Monoclinic Ti3Se4Te2 from first principles

Ti3Se4Te2 was modelled from Hf3Se4Te2 (C2/m; itself made from HfSe2 by substitution) by replacing Hf by Ti.

VASP relaxed the cell in r2SCAN+D3(BJ), with PBE PAW potentials (Ti_sv, Se, Te), a 450 eV cutoff, Gaussian smearing of 0.1 eV. A copy was also relaxed with rev-vdW-DF2 (VASP).

Computing times, on virtual CPUs of a shared Intel Xeon server
Method | k-points | One run
r2SCAN+D3(BJ) (VASP) | 9×9×4 | not given
r2SCAN+D3(BJ) (GPAW) | 9×9×4 | 11 min on 8 CPUs
rev-vdW-DF2 (VASP) | 9×9×4 | not given
OFR2 (VASP) | 9×9×4 | not given
HSE06+D3(BJ) (VASP) | 5×5×2 | not given
One run is the wall time to compute the 9-atom cell from scratch, at fixed geometry with those k-points, plus any analysis of its bands, orbitals and charges, which differs between methods.

The density of states is a broadened average over interpolated bands, and can be 20% or more from the value at the Fermi level itself.

Formation energy (eV/atom): r2SCAN+D3(BJ) gives −1.146, rev-vdW-DF2 gives −1.009
Volume per atom (Å³): r2SCAN+D3(BJ) gives 23.71, rev-vdW-DF2 gives 23.25
Density of states at E_F (states/eV per atom): r2SCAN+D3(BJ) gives 0.31, rev-vdW-DF2 gives 0.42

It has no band gap in r2SCAN+D3(BJ), and the states at the Fermi level are mainly Ti d.

The crystal is monoclinic (C2/m). Its primitive cell in extended XYZ format, in Å:
9
Lattice="0 -3.5962 0 -7.0528 1.7981 0.0303 2.7361 0 -8.427" pbc="T T T"
Se -2.031 -1.798 -7.253
Se -2.286 0 -1.144
Se -6.154 0 -1.548
Se 1.837 -1.798 -6.849
Te -3.902 -1.798 -3.849
Te -0.414 0 -4.548
Ti 0 0 0
Ti -1.374 -1.798 -2.672
Ti -2.943 0 -5.725